Computed properties of Zr2TiCu (P42/mmc)

Zr2TiCu was modelled from Zr2TiAu (P42/mmc) by replacing Au by Cu.

Method
Our DFT code relaxed the cell in r2SCAN, with our DFT code's soft PAW datasets, plane waves to 500 eV, Gaussian smearing of 0.1 eV. That geometry also served for the hybrid HSE06 (our DFT code). A copy was also relaxed with PBEsol (our DFT code) and the machine-learned potential PET-MAD-S 1.6.

Computing times, on virtual CPUs of a shared AMD EPYC server
Method | k-points | One run
r2SCAN (our DFT code) | 7×7×7 | 54 s on 1 CPU
PBEsol (our DFT code) | 7×7×7 | 35 s on 1 CPU
MS-B86bl (VASP) | 7×7×7 | not given
r2SCAN+SOC (our DFT code) | 7×7×7 | 67 s on 2 CPUs
HSE06 (our DFT code) | 6×6×6 | 72 s on 6 CPUs
PET-MAD-S 1.6 | n/a | under 1 s on 1 CPU
One run is the wall time to compute the 8-atom cell from scratch, at fixed geometry with those k-points, plus any analysis of its bands, orbitals and charges, which differs between methods.

HSE06 tends to make a metal's bands too wide and its moments too large, so a GGA is often nearer to measurement. The density of states is a broadened average over interpolated bands, and can be 20% or more from the value at the Fermi level itself.

Properties
Formation energy (eV/atom): r2SCAN gives 0.038, PBEsol gives 0.009, PET-MAD-S 1.6 gives 0.027
Volume per atom (Å³): r2SCAN gives 18.54, PBEsol gives 17.93, PET-MAD-S 1.6 gives 18.52
Bulk modulus (GPa): PBEsol gives 115, PET-MAD-S 1.6 gives 105
Density of states at E_F (states/eV per atom): r2SCAN gives 1.19, HSE06 gives 0.71, PBEsol gives 1.30
Shear modulus (GPa): PBEsol gives 41, PET-MAD-S 1.6 gives 45
Debye temperature from elasticity (K): PBEsol gives 315, PET-MAD-S 1.6 gives 330
Highest phonon at Γ (cm⁻¹): PBEsol gives 263, PET-MAD-S 1.6 gives 260

It has no band gap in r2SCAN, and the states at the Fermi level are mainly Zr d and Ti d. It has none in HSE06 either.

Stability
At 0 K, PBEsol finds no imaginary vibration at the zone centre. In r2SCAN it is unstable against its elements.

Structure
The crystal is tetragonal (P42/mmc). Its primitive cell in extended XYZ format, in Å:
8
Lattice="5.32 0 0 0 5.32 0 0 0 5.2407" pbc="T T T"
Ti 2.66 2.66 1.31
Ti 2.66 2.66 3.931
Zr 1.361 0 0
Zr 3.959 0 0
Zr 0 1.361 2.62
Zr 0 3.959 2.62
Cu 0 2.66 0
Cu 2.66 0 2.62